Relaxed structures: In8As7Sb

In In8As7Sb, every In atom was replaced by Al or Ga. Each began in the structure of In8As7Sb, and the atoms and the lattice relaxed within its symmetry.

In8As7Sb (R3), relaxed in LDA (VASP):
{"group": "R3", "cell": {"a": 10.514, "c": 12.817}, "sites": [["As", "3a", 0, 0, 0.8649], ["As", "9b", 0.0192, 0.2562, 0.6201], ["As", "9b", 0.0893, 0.6763, 0.0466], ["In", "3a", 0, 0, 0.3454], ["In", "3a", 0, 0, 0.6608], ["In", "9b", 0.0449, 0.4302, 0.7777], ["In", "9b", 0.1041, 0.7091, 0.5554], ["Sb", "3a", 0, 0, 0.1296]]}

Al8As7Sb (R3), relaxed in LDA (VASP):
{"group": "R3", "cell": {"a": 9.855, "c": 12.1}, "sites": [["Al", "3a", 0, 0, 0.3427], ["Al", "3a", 0, 0, 0.6486], ["Al", "9b", 0.0388, 0.7684, 0.1117], ["Al", "9b", 0.0922, 0.3779, 0.5559], ["As", "3a", 0, 0, 0.1425], ["As", "9b", 0.0163, 0.7589, 0.6177], ["As", "9b", 0.0995, 0.4079, 0.0491], ["Sb", "3a", 0, 0, 0.8629]]}

Al8As7Sb (R3), relaxed in r2SCAN (VASP):
{"group": "R3", "cell": {"a": 9.954, "c": 12.208}, "sites": [["Al", "3a", 0, 0, 0.3421], ["Al", "3a", 0, 0, 0.6496], ["Al", "9b", 0.0406, 0.769, 0.1117], ["Al", "9b", 0.0923, 0.3787, 0.5559], ["As", "3a", 0, 0, 0.1439], ["As", "9b", 0.0202, 0.761, 0.6173], ["As", "9b", 0.1002, 0.4072, 0.0494], ["Sb", "3a", 0, 0, 0.8614]]}

Ga8As7Sb (R3), relaxed in PBEsol (GPAW):
{"group": "R3", "cell": {"a": 9.947, "c": 12.126}, "sites": [["As", "3a", 0, 0, 0.8615], ["As", "9b", 0.0218, 0.2575, 0.6189], ["As", "9b", 0.0916, 0.6813, 0.0474], ["Ga", "3a", 0, 0, 0.3489], ["Ga", "3a", 0, 0, 0.659], ["Ga", "9b", 0.0465, 0.4292, 0.7777], ["Ga", "9b", 0.1037, 0.7089, 0.5546], ["Sb", "3a", 0, 0, 0.1345]]}

Ga8As7Sb (R3), relaxed in r2SCAN (VASP):
{"group": "R3", "cell": {"a": 9.961, "c": 12.137}, "sites": [["As", "3a", 0, 0, 0.8579], ["As", "9b", 0.0262, 0.2595, 0.6177], ["As", "9b", 0.0953, 0.6879, 0.0488], ["Ga", "3a", 0, 0, 0.3509], ["Ga", "3a", 0, 0, 0.6573], ["Ga", "9b", 0.0457, 0.2855, 0.1116], ["Ga", "9b", 0.1025, 0.7074, 0.5539], ["Sb", "3a", 0, 0, 0.1379]]}

Ga8As7Sb (R3), held on the lattice of In8As7Sb, relaxed in PBEsol (GPAW):
{"group": "R3", "cell": {"a": 10.583, "c": 12.902}, "sites": [["As", "3a", 0, 0, 0.8608], ["As", "9b", 0.0228, 0.2581, 0.618], ["As", "9b", 0.0953, 0.686, 0.0488], ["Ga", "3a", 0, 0, 0.3415], ["Ga", "3a", 0, 0, 0.6654], ["Ga", "9b", 0.0438, 0.432, 0.7754], ["Ga", "9b", 0.1069, 0.7178, 0.5572], ["Sb", "3a", 0, 0, 0.1342]]}

Ga8As7Sb (R3), held on the lattice of In8As7Sb, relaxed in r2SCAN (VASP):
{"group": "R3", "cell": {"a": 10.682, "c": 13.025}, "sites": [["As", "3a", 0, 0, 0.8559], ["As", "9b", 0.0277, 0.2606, 0.6168], ["As", "9b", 0.0988, 0.6921, 0.0502], ["Ga", "3a", 0, 0, 0.3437], ["Ga", "3a", 0, 0, 0.6641], ["Ga", "9b", 0.0451, 0.4315, 0.7757], ["Ga", "9b", 0.1061, 0.7173, 0.5564], ["Sb", "3a", 0, 0, 0.1391]]}
